Relaxed structures: MnFe5Pd2

Biaxial strain was applied to MnFe5Pd2 in the (001) plane. Positive strain is tensile. Indices refer to the conventional cell of the ordered crystal (Pmmm). On the tetragonal axes of the simpler crystal in which Mn and Fe aren't told apart, (001) is of the type {001}. The atoms and the rest of the lattice relaxed, so that the only stress is the imposed one.

MnFe5Pd2 (Pmmm), -2% biaxial strain in the (001) plane, spin-polarized, relaxed in r2SCAN (VASP):
{"group": "Pmmm", "cell": {"a": 4.052, "b": 4.106, "c": 6.332}, "sites": [["Fe", "1b", 0.5, 0, 0], ["Fe", "1e", 0, 0.5, 0], ["Fe", "1g", 0, 0.5, 0.5], ["Fe", "2t", 0.5, 0.5, 0.2348], ["Mn", "1d", 0.5, 0, 0.5], ["Pd", "2q", 0, 0, 0.249]]}

MnFe5Pd2 (Pmmm), -2% biaxial strain in the (001) plane, spin-polarized, relaxed in PBEsol (VASP):
{"group": "Pmmm", "cell": {"a": 3.945, "b": 3.986, "c": 6.361}, "sites": [["Fe", "1b", 0.5, 0, 0], ["Fe", "1e", 0, 0.5, 0], ["Fe", "1g", 0, 0.5, 0.5], ["Fe", "2t", 0.5, 0.5, 0.2411], ["Mn", "1d", 0.5, 0, 0.5], ["Pd", "2q", 0, 0, 0.2487]]}

MnFe5Pd2 (Pmmm), -1% biaxial strain in the (001) plane, spin-polarized, relaxed in r2SCAN (VASP):
{"group": "Pmmm", "cell": {"a": 4.093, "b": 4.148, "c": 6.213}, "sites": [["Fe", "1b", 0.5, 0, 0], ["Fe", "1e", 0, 0.5, 0], ["Fe", "1g", 0, 0.5, 0.5], ["Fe", "2t", 0.5, 0.5, 0.2345], ["Mn", "1d", 0.5, 0, 0.5], ["Pd", "2q", 0, 0, 0.2489]]}

MnFe5Pd2 (Pmmm), -1% biaxial strain in the (001) plane, spin-polarized, relaxed in PBEsol (VASP):
{"group": "Pmmm", "cell": {"a": 3.986, "b": 4.027, "c": 6.24}, "sites": [["Fe", "1b", 0.5, 0, 0], ["Fe", "1e", 0, 0.5, 0], ["Fe", "1g", 0, 0.5, 0.5], ["Fe", "2t", 0.5, 0.5, 0.2417], ["Mn", "1d", 0.5, 0, 0.5], ["Pd", "2q", 0, 0, 0.2489]]}

MnFe5Pd2 (Pmmm), +1% biaxial strain in the (001) plane, spin-polarized, relaxed in r2SCAN (VASP):
{"group": "Pmmm", "cell": {"a": 4.176, "b": 4.232, "c": 6.02}, "sites": [["Fe", "1b", 0.5, 0, 0], ["Fe", "1e", 0, 0.5, 0], ["Fe", "1g", 0, 0.5, 0.5], ["Fe", "2t", 0.5, 0.5, 0.2359], ["Mn", "1d", 0.5, 0, 0.5], ["Pd", "2q", 0, 0, 0.2487]]}

MnFe5Pd2 (Pmmm), +1% biaxial strain in the (001) plane, spin-polarized, relaxed in PBEsol (VASP):
{"group": "Pmmm", "cell": {"a": 4.066, "b": 4.108, "c": 6.042}, "sites": [["Fe", "1b", 0.5, 0, 0], ["Fe", "1e", 0, 0.5, 0], ["Fe", "1g", 0, 0.5, 0.5], ["Fe", "2t", 0.5, 0.5, 0.2427], ["Mn", "1d", 0.5, 0, 0.5], ["Pd", "2q", 0, 0, 0.2492]]}

MnFe5Pd2 (Pmmm), +2% biaxial strain in the (001) plane, spin-polarized, relaxed in r2SCAN (VASP):
{"group": "Pmmm", "cell": {"a": 4.217, "b": 4.274, "c": 5.932}, "sites": [["Fe", "1b", 0.5, 0, 0], ["Fe", "1e", 0, 0.5, 0], ["Fe", "1g", 0, 0.5, 0.5], ["Fe", "2t", 0.5, 0.5, 0.2368], ["Mn", "1d", 0.5, 0, 0.5], ["Pd", "2q", 0, 0, 0.2486]]}

MnFe5Pd2 (Pmmm), +2% biaxial strain in the (001) plane, spin-polarized, relaxed in PBEsol (VASP):
{"group": "Pmmm", "cell": {"a": 4.106, "b": 4.149, "c": 5.948}, "sites": [["Fe", "1b", 0.5, 0, 0], ["Fe", "1e", 0, 0.5, 0], ["Fe", "1g", 0, 0.5, 0.5], ["Fe", "2t", 0.5, 0.5, 0.2431], ["Mn", "1d", 0.5, 0, 0.5], ["Pd", "2q", 0, 0, 0.2493]]}

MnFe5Pd2 (Pmmm), +2% biaxial strain in the (001) plane, other dimensions held, spin-polarized, relaxed in r2SCAN (VASP):
{"group": "Pmmm", "cell": {"a": 4.217, "b": 4.274, "c": 6.109}, "sites": [["Fe", "1b", 0.5, 0, 0], ["Fe", "1e", 0, 0.5, 0], ["Fe", "1g", 0, 0.5, 0.5], ["Fe", "2t", 0.5, 0.5, 0.2319], ["Mn", "1d", 0.5, 0, 0.5], ["Pd", "2q", 0, 0, 0.249]]}

MnFe5Pd2 (Pmmm), +2% biaxial strain in the (001) plane, other dimensions held, spin-polarized, relaxed in PBEsol (VASP):
{"group": "Pmmm", "cell": {"a": 4.106, "b": 4.149, "c": 6.137}, "sites": [["Fe", "1b", 0.5, 0, 0], ["Fe", "1e", 0, 0.5, 0], ["Fe", "1g", 0, 0.5, 0.5], ["Fe", "2t", 0.5, 0.5, 0.2408], ["Mn", "1d", 0.5, 0, 0.5], ["Pd", "2q", 0, 0, 0.249]]}
